Relaxed structures: In3Ga2P2Sb3

Films of In3Ga2P2Sb3 with (11-20) faces were cut to different thicknesses. Each has the bulk's composition, and bare surfaces. Indices refer to the conventional cell of the ordered crystal (R3m). The in-plane lattice was held at the bulk's, and all atoms relaxed.

In3Ga2P2Sb3 (R3m), relaxed in r2SCAN+D4:
{"group": "R3m", "cell": {"a": 4.313, "c": 53.215}, "sites": [["Ga", "3a", 0, 0, 0.2056], ["Ga", "3a", 0, 0, 0.3986], ["In", "3a", 0, 0, 0.5987], ["In", "3a", 0, 0, 0.8014], ["In", "3a", 0, 0, 0.9944], ["P", "3a", 0, 0, 0.5506], ["P", "3a", 0, 0, 0.9468], ["Sb", "3a", 0, 0, 0.156], ["Sb", "3a", 0, 0, 0.3493], ["Sb", "3a", 0, 0, 0.7486]]}

The (11-20) surface of In3Ga2P2Sb3 (R3m), 4.3 Å film, relaxed in r2SCAN:
20
Lattice="17.9745 -0.0015 0 -1.0433 7.43 0 0 0 15.1549" pbc="T T F"
Sb 7.713 4.931 6.017
Sb 0.221 6.025 5.971
Sb 4.261 1.677 6.171
P 14.978 2.988 6.424
P 11.748 0.234 6.767
In 6.746 2.568 7.213
Ga 2.451 6.774 7.189
In 17.241 3.722 7.292
Ga 9.963 5.5 7.272
In 14.088 0.866 7.447
In 13.566 4.581 7.708
In 17.763 0.007 7.862
Ga 10.484 1.785 7.883
In 6.225 6.283 7.941
Ga 2.973 3.059 7.966
P 11.226 3.949 8.388
P 14.456 6.703 8.731
Sb 3.739 5.392 8.984
Sb 8.235 1.216 9.138
Sb 0.743 2.31 9.184

The (11-20) surface of In3Ga2P2Sb3 (R3m), 4.3 Å film, relaxed in PBEsol:
20
Lattice="17.8938 0 0 -1.038 7.3922 0 0 0 15.1549" pbc="T T F"
Sb 7.685 4.893 6.011
Sb 0.223 5.999 5.98
Sb 4.262 1.645 6.163
P 14.9 2.993 6.409
P 11.694 0.236 6.725
In 6.716 2.554 7.234
Ga 2.441 6.734 7.22
In 17.153 3.713 7.3
Ga 9.92 5.471 7.277
In 14.017 0.875 7.439
In 13.498 4.571 7.716
In 17.672 0.017 7.855
Ga 10.439 1.775 7.878
Ga 2.96 3.038 7.935
In 6.197 6.25 7.921
P 11.175 3.932 8.43
P 14.381 6.689 8.746
Sb 3.743 5.341 8.992
Sb 8.204 1.197 9.144
Sb 0.742 2.303 9.175

The (11-20) surface of In3Ga2P2Sb3 (R3m), 4.3 Å film, relaxed in r2SCAN+D4:
20
Lattice="17.9135 0.0008 0 -1.0388 7.3979 0 0 0 15.1549" pbc="T T F"
Sb 7.684 4.914 6.007
Sb 0.223 5.998 5.962
Sb 4.245 1.674 6.162
P 14.929 2.975 6.413
P 11.705 0.239 6.754
In 6.723 2.558 7.213
Ga 2.446 6.744 7.187
In 17.188 3.704 7.29
Ga 9.927 5.478 7.268
In 14.041 0.861 7.445
In 13.522 4.56 7.71
In 17.707 0.005 7.865
Ga 10.446 1.779 7.887
In 6.204 6.257 7.942
Ga 2.965 3.045 7.967
P 11.185 3.938 8.401
P 14.409 6.674 8.742
Sb 3.726 5.373 8.993
Sb 8.204 1.215 9.148
Sb 0.742 2.299 9.193

The (11-20) surface of In3Ga2P2Sb3 (R3m), 6.5 Å film, relaxed in r2SCAN:
30
Lattice="17.9745 -0.0015 0 -1.0433 7.43 0 0 0 17.3098" pbc="T T F"
Sb 7.73 5.016 6.041
Sb -0.04 6.371 6.043
Sb 4.095 1.869 6.209
P 14.62 3.291 6.388
P 11.658 0.272 6.604
In 6.817 2.457 6.726
In 17.061 3.81 6.775
Ga 2.434 6.812 6.871
In 14.081 0.894 6.984
Ga 10.123 5.428 7.089
Sb 8.283 1.045 8.655
Ga 10.932 1.344 8.655
Sb 0.658 2.435 8.655
Ga 3.335 2.709 8.655
P 11.201 3.942 8.655
In 13.79 4.304 8.655
Sb 3.807 5.371 8.655
In 6.694 5.709 8.655
P 14.37 6.863 8.655
In 16.958 7.12 8.655
Ga 10.123 5.428 10.221
In 14.081 0.894 10.326
Ga 2.434 6.812 10.438
In 17.061 3.81 10.535
In 6.817 2.457 10.584
P 11.658 0.272 10.706
P 14.62 3.291 10.921
Sb 4.095 1.869 11.101
Sb 7.73 5.016 11.268
Sb -0.04 6.371 11.267

The (11-20) surface of In3Ga2P2Sb3 (R3m), 6.5 Å film, relaxed in PBEsol:
30
Lattice="17.8938 0 0 -1.038 7.3922 0 0 0 17.3098" pbc="T T F"
Sb 7.695 4.999 6.046
Sb -0.039 6.352 6.057
Sb 4.074 1.86 6.211
P 14.542 3.292 6.386
P 11.592 0.275 6.597
In 6.783 2.453 6.752
In 16.976 3.804 6.801
Ga 2.431 6.773 6.896
In 14.008 0.902 6.999
Ga 10.078 5.399 7.107
Sb 8.255 1.029 8.655
Ga 10.901 1.338 8.655
Sb 0.66 2.418 8.655
Ga 3.335 2.661 8.655
P 11.156 3.906 8.655
In 13.732 4.282 8.655
Sb 3.809 5.318 8.655
In 6.684 5.655 8.655
P 14.301 6.832 8.655
In 16.881 7.074 8.655
Ga 10.078 5.399 10.203
In 14.008 0.902 10.31
Ga 2.431 6.773 10.413
In 16.976 3.804 10.508
In 6.783 2.453 10.558
P 11.592 0.275 10.713
P 14.542 3.292 10.924
Sb 4.074 1.86 11.099
Sb 7.695 4.999 11.264
Sb -0.039 6.352 11.253

The (11-20) surface of In3Ga2P2Sb3 (R3m), 6.5 Å film, relaxed in r2SCAN+D4:
30
Lattice="17.9135 0.0008 0 -1.0388 7.3979 0 0 0 17.3098" pbc="T T F"
Sb 7.701 4.998 6.038
Sb -0.04 6.348 6.041
Sb 4.077 1.868 6.207
P 14.567 3.284 6.386
P 11.615 0.276 6.604
In 6.796 2.442 6.725
In 17.006 3.793 6.773
Ga 2.429 6.783 6.871
In 14.035 0.891 6.982
Ga 10.089 5.404 7.089
Sb 8.255 1.04 8.655
Ga 10.897 1.346 8.655
Sb 0.657 2.423 8.655
Ga 3.327 2.695 8.655
P 11.162 3.924 8.655
In 13.744 4.286 8.655
Sb 3.797 5.349 8.655
In 6.676 5.676 8.655
P 14.323 6.836 8.655
In 16.907 7.083 8.655
Ga 10.089 5.404 10.221
In 14.035 0.891 10.327
Ga 2.429 6.783 10.439
In 17.006 3.793 10.536
In 6.796 2.442 10.585
P 11.615 0.276 10.705
P 14.567 3.284 10.924
Sb 4.077 1.868 11.103
Sb 7.701 4.998 11.271
Sb -0.04 6.348 11.269

The (11-20) surface of In3Ga2P2Sb3 (R3m), 8.6 Å film, relaxed in r2SCAN:
40
Lattice="17.9745 -0.0015 0 -1.0433 7.43 0 0 0 19.4646" pbc="T T F"
Sb 7.829 4.988 5.908
Sb -0.071 6.351 5.872
Sb 4.105 1.891 6.165
P 14.642 3.253 6.414
P 11.624 0.281 6.787
In 6.797 2.543 6.821
In 17.06 3.864 6.863
Ga 2.326 6.877 6.887
In 14.027 0.93 7.21
Ga 10.075 5.436 7.26
In 6.529 5.863 8.287
In 16.864 7.205 8.39
Ga 3.273 2.825 8.525
In 13.78 4.342 8.569
Sb 3.717 5.465 8.642
Ga 10.838 1.435 8.72
Sb 0.632 2.468 8.713
Sb 8.193 1.122 8.772
P 11.206 3.978 8.753
P 14.327 6.88 8.753
P 11.728 0.263 10.712
P 14.849 3.165 10.712
Sb 7.671 4.837 10.693
Ga 10.317 5.15 10.745
Sb 4.239 1.75 10.822
Sb 0.111 6.183 10.751
In 14.302 0.627 10.896
Ga 2.752 6.54 10.94
In 17.386 3.49 11.075
In 7.051 2.148 11.177
Ga 10.597 1.721 12.205
In 13.506 4.645 12.255
In 17.582 0.149 12.602
Ga 2.848 3.162 12.578
In 6.276 6.258 12.644
P 11.103 3.996 12.678
P 14.12 6.968 13.051
Sb 3.584 5.606 13.3
Sb 8.351 1.273 13.557
Sb 0.451 2.636 13.593

The (11-20) surface of In3Ga2P2Sb3 (R3m), 8.6 Å film, relaxed in PBEsol:
40
Lattice="17.8938 0 0 -1.038 7.3922 0 0 0 19.4646" pbc="T T F"
Sb 7.803 4.962 5.906
Sb -0.072 6.318 5.875
Sb 4.09 1.884 6.17
P 14.574 3.245 6.423
P 11.555 0.281 6.793
In 6.762 2.546 6.864
In 16.983 3.854 6.909
Ga 2.309 6.845 6.914
In 13.951 0.935 7.24
Ga 10.023 5.404 7.289
In 6.501 5.834 8.267
In 16.788 7.17 8.379
Ga 3.272 2.799 8.527
In 13.724 4.319 8.58
Ga 10.794 1.433 8.732
Sb 0.638 2.453 8.742
Sb 3.708 5.43 8.651
Sb 8.154 1.116 8.802
P 11.163 3.945 8.766
P 14.265 6.845 8.76
P 11.682 0.249 10.698
P 14.784 3.149 10.705
Sb 7.635 4.812 10.663
Ga 10.275 5.129 10.732
Sb 0.119 6.15 10.723
Sb 4.227 1.734 10.813
In 14.243 0.622 10.885
Ga 2.753 6.495 10.938
In 17.307 3.474 11.086
In 7.02 2.137 11.198
Ga 10.542 1.707 12.176
In 13.432 4.631 12.224
In 17.502 0.158 12.556
Ga 2.828 3.149 12.551
In 6.243 6.242 12.6
P 11.036 3.977 12.672
P 14.055 6.941 13.042
Sb 3.571 5.58 13.295
Sb 8.322 1.266 13.559
Sb 0.447 2.622 13.589

The (11-20) surface of In3Ga2P2Sb3 (R3m), 8.6 Å film, relaxed in r2SCAN+D4:
40
Lattice="17.9135 0.0008 0 -1.0388 7.3979 0 0 0 19.4646" pbc="T T F"
Sb 7.806 4.966 5.903
Sb -0.07 6.326 5.869
Sb 4.09 1.888 6.165
P 14.59 3.244 6.412
P 11.578 0.286 6.79
In 6.776 2.531 6.828
In 17.005 3.848 6.868
Ga 2.319 6.847 6.891
In 13.978 0.927 7.214
Ga 10.04 5.412 7.264
In 6.509 5.836 8.28
In 16.81 7.173 8.387
Ga 3.266 2.811 8.526
In 13.735 4.324 8.57
Sb 3.707 5.443 8.646
Ga 10.802 1.436 8.723
Sb 0.633 2.457 8.721
Sb 8.164 1.118 8.782
P 11.168 3.961 8.757
P 14.28 6.852 8.758
P 11.688 0.262 10.707
P 14.8 3.153 10.706
Sb 7.645 4.817 10.683
Ga 10.282 5.135 10.741
Sb 0.113 6.156 10.744
Sb 4.226 1.744 10.818
In 14.254 0.625 10.895
Ga 2.747 6.51 10.939
In 17.329 3.474 11.078
In 7.028 2.137 11.185
Ga 10.559 1.714 12.201
In 13.459 4.626 12.251
In 17.525 0.149 12.596
Ga 2.839 3.149 12.573
In 6.256 6.23 12.637
P 11.059 3.985 12.675
P 14.071 6.943 13.052
Sb 3.57 5.587 13.299
Sb 8.325 1.267 13.562
Sb 0.449 2.627 13.596
